Relaxed structures: Fe2Pt2PdNi3

One point defect at a time was put into Fe2Pt2PdNi3: Ni-on-Fe antisite (next to 4 Ni, 4 Pd and 4 Pt); Ni-on-Pt antisite. The perfect cell has 32 atoms. Its lattice was held, and the atoms relaxed.

Fe2Pt2PdNi3 (P4mm), spin-polarized, relaxed in r2SCAN:
{"group": "P4mm", "cell": {"a": 3.777, "c": 7.198}, "sites": [["Fe", "1b", 0.5, 0.5, 0.0163], ["Fe", "1b", 0.5, 0.5, 0.4814], ["Ni", "1a", 0, 0, 0.4851], ["Ni", "2c", 0, 0.5, 0.2609], ["Pd", "1a", 0, 0, 0.0192], ["Pt", "2c", 0, 0.5, 0.7381]]}

A neutral Ni-on-Fe antisite (next to 4 Ni, 4 Pd and 4 Pt) in Fe2Pt2PdNi3 (P4mm), 32-atom cell, spin-polarized, relaxed in r2SCAN:
{"group": "I4mm", "cell": {"a": 7.554, "c": 14.397}, "sites": [["Fe", "2a", 0, 0, 0.2592], ["Fe", "2a", 0, 0, 0.4919], ["Fe", "2a", 0, 0, 0.7604], ["Fe", "4b", 0, 0.5, 0.2587], ["Fe", "4b", 0, 0.5, 0.4924], ["Ni", "2a", 0, 0, 0.9911], ["Ni", "8c", 0.2498, 0.2498, 0.7574], ["Ni", "8d", 0, 0.2491, 0.3697], ["Ni", "8d", 0, 0.2523, 0.8694], ["Pd", "8c", 0.2494, 0.2494, 0.9903], ["Pt", "8d", 0, 0.2495, 0.6307], ["Pt", "8d", 0, 0.25, 0.1312]]}

A neutral Ni-on-Fe antisite (next to 4 Ni, 4 Pd and 4 Pt) in Fe2Pt2PdNi3 (P4mm), 32-atom cell, spin-polarized, relaxed in PBEsol:
{"group": "I4mm", "cell": {"a": 7.494, "c": 14.268}, "sites": [["Fe", "2a", 0, 0, 0.2596], ["Fe", "2a", 0, 0, 0.4912], ["Fe", "2a", 0, 0, 0.7609], ["Fe", "4b", 0, 0.5, 0.259], ["Fe", "4b", 0, 0.5, 0.4918], ["Ni", "2a", 0, 0, 0.9917], ["Ni", "8c", 0.2497, 0.2497, 0.7578], ["Ni", "8d", 0, 0.2494, 0.3698], ["Ni", "8d", 0, 0.2529, 0.8695], ["Pd", "8c", 0.2498, 0.2498, 0.9906], ["Pt", "8d", 0, 0.2496, 0.6303], ["Pt", "8d", 0, 0.2501, 0.1308]]}

A neutral Ni-on-Pt antisite in Fe2Pt2PdNi3 (P4mm), 32-atom cell, spin-polarized, relaxed in r2SCAN:
32
Lattice="0 7.5539 0 -7.5539 0 0 3.7769 3.7769 7.1983" pbc="T T T"
Pt -3.814 1.841 1.885
Pt 0.037 1.841 1.885
Pt -5.665 3.777 1.888
Pt -1.888 3.777 1.876
Pt -3.814 5.713 1.885
Pt 0.037 5.713 1.885
Ni -5.665 7.554 1.881
Pt -1.888 7.554 1.897
Fe -3.771 3.777 3.721
Fe -0.006 3.777 3.721
Ni -1.888 5.664 3.696
Ni 1.888 5.697 3.693
Fe -3.82 7.554 3.716
Fe 0.043 7.554 3.716
Ni -1.888 9.444 3.696
Ni 1.888 9.41 3.693
Ni -1.888 3.777 5.313
Ni 1.888 3.777 5.313
Ni -3.774 5.665 5.321
Ni -0.003 5.665 5.321
Ni -1.888 7.554 5.32
Ni 1.888 7.554 5.334
Ni -3.774 9.443 5.321
Ni -0.003 9.443 5.321
Fe -3.768 3.777 7.101
Fe -0.009 3.777 7.101
Pd -1.888 5.632 7.08
Pd 1.888 5.661 7.069
Fe -3.768 7.554 7.085
Fe -0.009 7.554 7.085
Pd 1.888 9.447 7.069
Pd -1.888 9.476 7.08

A neutral Ni-on-Pt antisite in Fe2Pt2PdNi3 (P4mm), 32-atom cell, spin-polarized, relaxed in PBEsol:
32
Lattice="0 7.4939 0 -7.4939 0 0 3.747 3.747 7.1341" pbc="T T T"
Pt -3.783 1.829 1.863
Pt 0.036 1.829 1.863
Pt -5.62 3.747 1.866
Pt -1.873 3.747 1.856
Pt -3.783 5.665 1.863
Pt 0.036 5.665 1.863
Ni -5.62 7.494 1.856
Pt -1.873 7.494 1.876
Fe -3.742 3.747 3.696
Fe -0.005 3.747 3.696
Ni -1.873 5.618 3.669
Ni 1.873 5.654 3.664
Fe -3.791 7.494 3.688
Fe 0.044 7.494 3.688
Ni 1.873 9.334 3.664
Ni -1.873 9.37 3.669
Ni -1.873 3.747 5.272
Ni 1.873 3.747 5.265
Ni -3.745 5.621 5.276
Ni -0.002 5.621 5.276
Ni -1.873 7.494 5.275
Ni 1.873 7.494 5.292
Ni -3.745 9.366 5.276
Ni -0.002 9.366 5.276
Fe -3.736 3.747 7.028
Fe -0.011 3.747 7.028
Pd -1.873 5.59 7.019
Pd 1.873 5.614 7.01
Fe -3.738 7.494 7.011
Fe -0.009 7.494 7.011
Pd -1.873 9.397 7.019
Pd 1.873 9.374 7.01
